Relaxed structures: Ga4SeS3

The S and Se atoms of Ga4SeS3 were arranged in different patterns on the sites that they share. All patterns used one cell of 16 atoms with 8 of these sites, and the atoms and the lattice relaxed.

Ga4SeS3 (P1), relaxed in HSE06+D3 (VASP):
16
Lattice="-0.8117 -3.6358 6.2417 0.8109 -3.6358 -6.2418 8.0493 1.8189 -0.0082" pbc="T T T"
S 2.768 -3.635 -3.872
Ga 7.222 -3.635 -3.291
Ga 1.603 -1.817 -2.986
S 6.054 -1.817 -2.385
Se 2.523 -5.454 -0.728
Se 2.523 -1.818 -0.727
Ga 6.813 -5.453 -0.169
Ga 6.814 -1.818 -0.169
Ga 1.188 -3.635 0.178
Ga 1.188 0 0.178
S 5.644 -3.635 0.737
S 5.644 0.001 0.737
S 1.957 -3.635 2.369
Ga 6.411 -3.635 2.951
Ga 0.792 -1.817 3.255
S 5.243 -1.817 3.856

Ga4SeS3 (P1), relaxed in rev-vdW-DF2 (VASP):
16
Lattice="-0.8146 -3.6592 6.2815 0.8159 -3.6594 -6.2814 7.8892 1.8283 -0.034" pbc="T T T"
S 2.796 -3.658 -3.898
Ga 7.068 -3.661 -3.336
Ga 1.608 -1.829 -3.007
S 5.873 -1.832 -2.429
Se 2.549 -5.488 -0.73
Se 2.549 -1.829 -0.73
Ga 6.654 -5.491 -0.194
Ga 6.653 -1.832 -0.194
Ga 1.186 -3.659 0.178
Ga 1.185 0 0.178
S 5.459 -3.661 0.716
S 5.458 -0.002 0.716
S 1.981 -3.658 2.384
Ga 6.253 -3.661 2.945
Ga 0.792 -1.829 3.275
S 5.058 -1.832 3.853

Ga4SeS3 (P1), relaxed in r2SCAN+D3(BJ) (VASP):
16
Lattice="-0.8051 -3.6304 6.2316 0.8081 -3.6309 -6.2315 7.886 1.812 -0.0232" pbc="T T T"
S 2.763 -3.627 -3.868
Ga 7.071 -3.636 -3.299
Ga 1.594 -1.812 -2.982
S 5.897 -1.82 -2.397
Se 2.518 -5.445 -0.727
Se 2.516 -1.815 -0.727
Ga 6.662 -5.452 -0.182
Ga 6.661 -1.821 -0.182
Ga 1.179 -3.631 0.176
Ga 1.177 0 0.176
S 5.489 -3.636 0.723
S 5.487 -0.005 0.723
S 1.957 -3.627 2.364
Ga 6.264 -3.635 2.933
Ga 0.787 -1.812 3.249
S 5.09 -1.82 3.835

Ga4SeS3 (C2/m), C2/m order with 50% unlike pairs, relaxed in rev-vdW-DF2 (VASP):
{"group": "C2/m", "cell": {"a": 12.67, "b": 7.315, "c": 8.1, "beta": 105.06}, "sites": [["Ga", "4i", 0.2225, 0, 0.3442], ["Ga", "4i", 0.2241, 0.5, 0.343], ["Ga", "8j", 0.0252, 0.2473, 0.6564], ["S", "4i", 0.1317, 0, 0.7937], ["S", "8j", 0.118, 0.2494, 0.2076], ["Se", "4i", 0.1355, 0.5, 0.8141]]}

Ga4SeS3 (C2/m), C2/m order with 50% unlike pairs, relaxed in r2SCAN+D3(BJ) (VASP):
{"group": "C2/m", "cell": {"a": 12.569, "b": 7.258, "c": 8.09, "beta": 104.96}, "sites": [["Ga", "4i", 0.2228, 0, 0.8462], ["Ga", "4i", 0.2242, 0.5, 0.8432], ["Ga", "8j", 0.0251, 0.2474, 0.1553], ["S", "4i", 0.1311, 0, 0.2905], ["S", "8j", 0.1185, 0.2492, 0.7111], ["Se", "4i", 0.135, 0.5, 0.3097]]}

Ga4SeS3 (C2/m), C2/m order with 44% unlike pairs, relaxed in HSE06+D3 (VASP):
{"group": "C2/m", "cell": {"a": 12.585, "b": 7.268, "c": 8.234, "beta": 104.34}, "sites": [["Ga", "4i", 0.0248, 0, 0.1534], ["Ga", "4i", 0.0264, 0.5, 0.1533], ["Ga", "8j", 0.226, 0.2474, 0.8467], ["S", "4i", 0.1207, 0, 0.7158], ["S", "8j", 0.1294, 0.2501, 0.2837], ["Se", "4i", 0.1174, 0.5, 0.6949]]}

Ga4SeS3 (C2/m), C2/m order with 44% unlike pairs, relaxed in rev-vdW-DF2 (VASP):
{"group": "C2/m", "cell": {"a": 12.668, "b": 7.316, "c": 8.1, "beta": 104.65}, "sites": [["Ga", "4i", 0.0252, 0, 0.1562], ["Ga", "4i", 0.0267, 0.5, 0.156], ["Ga", "8j", 0.2255, 0.2474, 0.844], ["S", "4i", 0.1195, 0, 0.7074], ["S", "8j", 0.1307, 0.2501, 0.2919], ["Se", "4i", 0.1162, 0.5, 0.6861]]}

Ga4SeS3 (C2/m), C2/m order with 44% unlike pairs, relaxed in r2SCAN+D3(BJ) (VASP):
{"group": "C2/m", "cell": {"a": 12.565, "b": 7.257, "c": 8.103, "beta": 104.56}, "sites": [["Ga", "4i", 0.0252, 0, 0.6549], ["Ga", "4i", 0.0266, 0.5, 0.6547], ["Ga", "8j", 0.2257, 0.2475, 0.3454], ["S", "4i", 0.12, 0, 0.2114], ["S", "8j", 0.1302, 0.2501, 0.7881], ["Se", "4i", 0.1168, 0.5, 0.1907]]}

Ga4SeS3 (Pm), relaxed in HSE06+D3 (VASP):
{"group": "Pm", "cell": {"a": 6.299, "b": 3.639, "c": 8.273, "beta": 104.71}, "sites": [["Ga", "1a", 0.4543, 0, 0.8505], ["Ga", "1a", 0.5525, 0, 0.1564], ["Ga", "1b", 0.0505, 0.5, 0.1552], ["Ga", "1b", 0.9457, 0.5, 0.8493], ["S", "1a", 0.2612, 0, 0.2847], ["S", "1a", 0.7393, 0, 0.7191], ["S", "1b", 0.762, 0.5, 0.2873], ["Se", "1b", 0.2337, 0.5, 0.6999]]}

Ga4SeS3 (Pm), relaxed in rev-vdW-DF2 (VASP):
{"group": "Pm", "cell": {"a": 6.336, "b": 3.66, "c": 8.1, "beta": 105.07}, "sites": [["Ga", "1a", 0.4537, 0, 0.8475], ["Ga", "1a", 0.5541, 0, 0.1602], ["Ga", "1b", 0.051, 0.5, 0.1584], ["Ga", "1b", 0.9443, 0.5, 0.8455], ["S", "1a", 0.264, 0, 0.2939], ["S", "1a", 0.736, 0, 0.7091], ["S", "1b", 0.7652, 0.5, 0.2977], ["Se", "1b", 0.2309, 0.5, 0.6901]]}

Ga4SeS3 (Pm), relaxed in r2SCAN+D3(BJ) (VASP):
{"group": "Pm", "cell": {"a": 6.284, "b": 3.63, "c": 8.091, "beta": 104.89}, "sites": [["Ga", "1a", 0.4539, 0, 0.8481], ["Ga", "1a", 0.5529, 0, 0.1585], ["Ga", "1b", 0.051, 0.5, 0.1578], ["Ga", "1b", 0.9454, 0.5, 0.8472], ["S", "1a", 0.2626, 0, 0.2907], ["S", "1a", 0.738, 0, 0.7129], ["S", "1b", 0.7631, 0.5, 0.2934], ["Se", "1b", 0.2322, 0.5, 0.6938]]}
